Relaxed structures: U2AsN2

Films of U2AsN2 with (11-20) faces were cut to different thicknesses. Each has the bulk's composition, and bare surfaces. Indices refer to the conventional cell of the ordered crystal (P-3m1). The in-plane lattice was held at the bulk's, and all atoms relaxed.

U2AsN2 (P-3m1), spin-polarized, relaxed in PBEsol:
{"group": "P-3m1", "cell": {"a": 3.776, "c": 6.643}, "sites": [["As", "1a", 0, 0, 0], ["N", "2d", "1/3", "2/3", 0.6253], ["U", "2d", "1/3", "2/3", 0.2884]]}

U2AsN2 (P-3m1), spin-polarized, relaxed in LDA (doubtful):
{"group": "P-3m1", "cell": {"a": 3.748, "c": 6.558}, "sites": [["As", "1a", 0, 0, 0], ["N", "2d", "1/3", "2/3", 0.6219], ["U", "2d", "1/3", "2/3", 0.2876]]}

U2AsN2 (P-3m1), spin-polarized, relaxed in r2SCAN:
{"group": "P-3m1", "cell": {"a": 3.84, "c": 6.803}, "sites": [["As", "1a", 0, 0, 0], ["N", "2d", "1/3", "2/3", 0.6265], ["U", "2d", "1/3", "2/3", 0.2915]]}

The (11-20) surface of U2AsN2 (P-3m1), 3.8 Å film, spin-polarized, relaxed in PBEsol:
10
Lattice="6.6429 0 0 0 6.5409 0 0 0 14.8883" pbc="T T F"
As 0 3.27 6.411
N 2.541 1.021 6.59
N 4.102 5.52 6.59
U 4.721 1.049 6.699
U 1.922 5.492 6.699
U 1.922 2.221 8.189
U 4.721 4.319 8.189
N 4.102 2.249 8.298
N 2.541 4.292 8.298
As 0 0 8.477

The (11-20) surface of U2AsN2 (P-3m1), 3.8 Å film, spin-polarized, relaxed in LDA:
10
Lattice="6.5583 0 0 0 6.4915 0 0 0 14.8883" pbc="T T F"
As 0 3.246 6.423
N 2.503 1.013 6.601
N 4.056 5.478 6.601
U 4.666 1.049 6.69
U 1.892 5.443 6.69
U 1.892 2.197 8.198
U 4.666 4.294 8.198
N 4.056 2.233 8.288
N 2.503 4.259 8.288
As 0 0 8.465

The (11-20) surface of U2AsN2 (P-3m1), 3.8 Å film, spin-polarized, relaxed in r2SCAN:
10
Lattice="6.8024 0 0 0 6.6523 0 0 0 14.8883" pbc="T T F"
As 0 3.326 6.413
N 2.612 1.025 6.616
N 4.191 5.627 6.616
U 4.823 1.054 6.676
U 1.979 5.598 6.676
U 1.979 2.272 8.212
U 4.823 4.38 8.212
N 4.191 2.301 8.272
N 2.612 4.352 8.272
As 0 0 8.476

The (11-20) surface of U2AsN2 (P-3m1), 5.7 Å film, spin-polarized, relaxed in PBEsol:
15
Lattice="6.6429 0 0 0 6.5409 0 0 0 16.7767" pbc="T T F"
As 0 3.27 6.449
N 2.55 1.014 6.622
U 4.676 1.044 6.648
U 1.967 5.497 6.648
N 4.093 5.527 6.622
As 0 0 8.388
U 1.86 2.168 8.388
N 4.166 2.211 8.388
N 2.477 4.33 8.388
U 4.783 4.373 8.388
U 4.676 1.044 10.128
U 1.967 5.497 10.128
N 2.55 1.014 10.155
N 4.093 5.527 10.155
As 0 3.27 10.328

The (11-20) surface of U2AsN2 (P-3m1), 5.7 Å film, spin-polarized, relaxed in LDA:
15
Lattice="6.5583 0 0 0 6.4915 0 0 0 16.7767" pbc="T T F"
As 0 3.246 6.458
N 2.517 1.01 6.624
U 4.626 1.037 6.649
U 1.932 5.455 6.649
N 4.041 5.482 6.624
As 0 0 8.388
U 1.834 2.149 8.388
N 4.117 2.189 8.388
N 2.442 4.302 8.388
U 4.724 4.342 8.388
U 4.626 1.037 10.127
U 1.932 5.455 10.127
N 2.517 1.01 10.153
N 4.041 5.482 10.153
As 0 3.246 10.319

The (11-20) surface of U2AsN2 (P-3m1), 7.6 Å film, spin-polarized, relaxed in PBEsol:
20
Lattice="6.6429 0 0 0 6.5409 0 0 0 18.665" pbc="T T F"
As 0 3.27 6.444
N 2.556 1.012 6.612
N 4.086 5.529 6.612
U 4.682 1.054 6.658
U 1.96 5.487 6.658
U 1.889 2.183 8.342
U 4.754 4.358 8.342
As 0 0 8.392
N 4.17 2.179 8.39
N 2.472 4.362 8.39
N 2.472 1.092 10.275
U 4.754 1.088 10.323
As 0 3.27 10.273
N 4.17 5.449 10.275
U 1.889 5.453 10.323
U 1.96 2.216 12.008
U 4.682 4.325 12.008
N 4.086 2.258 12.053
N 2.556 4.283 12.053
As 0 0 12.221

The (11-20) surface of U2AsN2 (P-3m1), 7.6 Å film, spin-polarized, relaxed in LDA:
20
Lattice="6.5583 0 0 0 6.4915 0 0 0 18.665" pbc="T T F"
As 0 3.246 6.469
N 2.523 1.009 6.618
N 4.035 5.482 6.618
U 4.632 1.041 6.666
U 1.926 5.451 6.666
As 0 0 8.401
U 1.862 2.16 8.354
N 4.109 2.167 8.377
N 2.449 4.324 8.377
U 4.696 4.331 8.354
N 2.449 1.079 10.288
U 4.696 1.085 10.311
As 0 3.246 10.264
U 1.862 5.406 10.311
N 4.109 5.413 10.288
U 1.926 2.205 11.999
N 4.035 2.237 12.047
N 2.523 4.255 12.047
U 4.632 4.286 11.999
As 0 0 12.196
